Computed properties of Sc4AsTe4 (I4/m)

Sc4AsTe4 was built from Sc4AsS4 (I4/m) by replacing S by Te.

We optimised the atoms and lattice with plane-wave r2SCAN in VASP, keeping the symmetry. For comparison we relaxed it with PBEsol (VASP) and the machine-learned potential MACE-MPA-0.

Computing times, on virtual CPUs of a shared Intel Xeon server
Method | k-points | One run
r2SCAN (VASP) | 7×7×7 | not given
r2SCAN (GPAW) | 7×7×7 | 19 min on 8 CPUs
PBEsol (VASP) | 7×7×7 | not given
MS1 (VASP) | 7×7×7 | not given
revTPSS (VASP) | 7×7×7 | not given
MACE-MPA-0 | n/a | under 1 s on 1 CPU
One run is the wall time to compute the 9-atom cell from scratch, at fixed geometry with those k-points, plus any analysis of its bands, orbitals and charges, which differs between methods.

The density of states is a broadened average over interpolated bands, and can be 20% or more from the value at the Fermi level itself.

Tetragonal, I4/m (No. 87), with a = 9.066 Å, c = 5.921 Å
Te 8h (0.406, 0.202, 0)
Sc 8h (0.093, 0.276, 0)
As 2a (0, 0, 0)

Property | r2SCAN | PBEsol | MACE-MPA-0
Formation energy (eV/atom) | −1.397 | −1.207 | −1.215
Volume per atom (Å³) | 27.04 | 25.67 | 27.25
Bulk modulus (GPa) | n/a | n/a | 46
Density of states at E_F (states/eV per atom) | 0.40 | 0.34 | n/a

It has no band gap in r2SCAN, and the states at the Fermi level are mainly Sc d.

At 0 K, MACE-MPA-0 finds no imaginary vibration in a supercell of 72 atoms.